Relaxed structures: Mo5Ni2

Hydrostatic pressure was applied to Mo5Ni2. The atoms and the lattice relaxed at each pressure.

Mo5Ni2 (C2/m), at 3 GPa, relaxed in r2SCAN:
{"group": "C2/m", "cell": {"a": 12.381, "b": 2.593, "c": 6.706, "beta": 113.15}, "sites": [["Mo", "2a", 0, 0, 0], ["Mo", "4i", 0.0885, 0.5, 0.716], ["Mo", "4i", 0.1428, 0, 0.4019], ["Ni", "4i", 0.213, 0.5, 0.1282]]}

Mo5Ni2 (C2/m), at 3 GPa, relaxed in PBEsol:
{"group": "C2/m", "cell": {"a": 12.241, "b": 2.582, "c": 6.682, "beta": 112.88}, "sites": [["Mo", "2a", 0, 0, 0], ["Mo", "4i", 0.0884, 0.5, 0.7168], ["Mo", "4i", 0.1422, 0, 0.4026], ["Ni", "4i", 0.2128, 0.5, 0.1288]]}

Mo5Ni2 (C2/m), at 6 GPa, relaxed in r2SCAN:
{"group": "C2/m", "cell": {"a": 12.316, "b": 2.585, "c": 6.682, "beta": 113.07}, "sites": [["Mo", "2a", 0, 0, 0], ["Mo", "4i", 0.0885, 0.5, 0.7159], ["Mo", "4i", 0.1428, 0, 0.4016], ["Ni", "4i", 0.213, 0.5, 0.1279]]}

Mo5Ni2 (C2/m), at 6 GPa, relaxed in PBEsol:
{"group": "C2/m", "cell": {"a": 12.181, "b": 2.574, "c": 6.658, "beta": 112.82}, "sites": [["Mo", "2a", 0, 0, 0], ["Mo", "4i", 0.0884, 0.5, 0.7166], ["Mo", "4i", 0.1423, 0, 0.4023], ["Ni", "4i", 0.2128, 0.5, 0.1285]]}

Mo5Ni2 (C2/m), at 9 GPa, relaxed in r2SCAN:
{"group": "C2/m", "cell": {"a": 12.254, "b": 2.578, "c": 6.659, "beta": 113.0}, "sites": [["Mo", "2a", 0, 0, 0], ["Mo", "4i", 0.0886, 0.5, 0.7157], ["Mo", "4i", 0.1428, 0, 0.4014], ["Ni", "4i", 0.213, 0.5, 0.1277]]}

Mo5Ni2 (C2/m), at 9 GPa, relaxed in PBEsol:
{"group": "C2/m", "cell": {"a": 12.123, "b": 2.567, "c": 6.636, "beta": 112.76}, "sites": [["Mo", "2a", 0, 0, 0], ["Mo", "4i", 0.0884, 0.5, 0.7164], ["Mo", "4i", 0.1423, 0, 0.402], ["Ni", "4i", 0.2127, 0.5, 0.1282]]}
